Rh5PtB6 (R32)

The starting structure is that of RhB (P6_3/mmc), with 1/6 of the Rh replaced by Pt in one ordered arrangement.

How was it computed?
We optimised the atoms and lattice with plane-wave PBEsol in Quantum ESPRESSO, keeping the symmetry. For comparison we relaxed it with the machine-learned potential MACE-MPA-0.

Computing times, on virtual CPUs of a shared server
Method | k-points | One run
PBEsol (Quantum ESPRESSO) | 7×7×7 | 88 s on 6 CPUs
r2SCAN (VASP) | 7×7×7 | not given
MACE-MPA-0 | n/a | under 1 s on 1 CPU
One run is the wall time to compute the 12-atom cell from scratch, at fixed geometry with those k-points, plus any analysis of its bands, orbitals and charges, which differs between methods.

The density of states is a broadened average over interpolated bands, and can be 20% or more from the value at the Fermi level itself. The k-mesh alone can make changes of about 3% in the density of states, so its trend here is hardly resolved.

Where are the atoms?
data_Rh5PtB6
_symmetry_space_group_name_H-M 'R32'
_symmetry_Int_Tables_number 155
_cell_length_a 5.926
_cell_length_b 5.926
_cell_length_c 11.958
_cell_angle_alpha 90
_cell_angle_beta 90
_cell_angle_gamma 120
loop_
_atom_site_label
_atom_site_fract_x
_atom_site_fract_y
_atom_site_fract_z
B1 0.3323 0.0047 0.0822
Rh1 0 0.6656 0
Rh2 0 0 0.1662
Pt1 0 0 0.5

What does the calculation predict?
Method | Formation energy (eV/atom) | Volume per atom (Å³) | Bulk modulus (GPa) | Density of states within 0.4 eV of E_F (states/eV per atom)
PBEsol | −0.355 | 10.10 | n/a | 0.24
MACE-MPA-0 | −0.366 | 10.31 | 285 | n/a

It has no band gap in PBEsol.

What is known of its stability?
At 0 K, MACE-MPA-0 finds no imaginary vibration at the zone centre.